Crystal record: CaMg5AlGa (C2/c)

This crystal was derived from CaMg5Ga2 (Immm) by replacing 50% of the Ga by Al in an ordered pattern.

Structure relaxed by PBEsol in a DFT program. Relaxed separately: the hybrid HSE06, the machine-learned potential PET-OMat-S and the hybrid HSE03.

Computing times, on virtual CPUs of a shared AMD EPYC server
Method | k-points | One run
PBEsol | 5×5×4 | 69 s on 1 CPU
r2SCAN | 5×5×4 | 67 s on 1 CPU
HSE06 | 5×5×4 | 63 s on 8 CPUs
HSE03 | 5×5×4 | 60 s on 8 CPUs
PET-OMat-S | n/a | under 1 s on 1 CPU
One run is the wall time to compute the 16-atom cell from scratch, at fixed geometry with those k-points, plus any analysis of its bands, orbitals and charges, which differs between methods.

HSE06 tends to make a metal's bands too wide and its moments too large, so a GGA is often nearer to measurement. HSE03 tends to make a metal's bands too wide and its moments too large, so a GGA is often nearer to measurement. HSE03 is the screened hybrid HSE with about the range that was first printed for it, which is shorter than HSE06's. The density of states is a broadened average over interpolated bands, and can be 20% or more from the value at the Fermi level itself.

data_CaMg5AlGa
_symmetry_space_group_name_H-M 'C2/c'
_symmetry_Int_Tables_number 15
_cell_length_a 9.434
_cell_length_b 10.585
_cell_length_c 8.245
_cell_angle_alpha 90
_cell_angle_beta 115.95
_cell_angle_gamma 90
loop_
_atom_site_label
_atom_site_fract_x
_atom_site_fract_y
_atom_site_fract_z
Mg1 0 0.499 0.25
Mg2 0.3094 0.1515 0.4066
Mg3 0.1864 0.3482 0.0953
Ca1 0 0 0
Al1 0 0.2323 0.75
Ga1 0 0.2319 0.25

Property | PBEsol | HSE06 | PET-OMat-S | HSE03
Formation energy (eV/atom) | −0.111 | −0.120 | −0.115 | n/a
Volume per atom (Å³) | 23.14 | 23.71 | 23.60 | 23.76
Bulk modulus (GPa) | n/a | n/a | 37 | n/a
Density of states within 0.4 eV of E_F (states/eV per atom) | 0.39 | 0.31 | n/a | 0.34

It has no band gap in PBEsol. It has none in HSE06 or HSE03 either.

At 0 K, PET-OMat-S finds no imaginary vibration at the zone centre.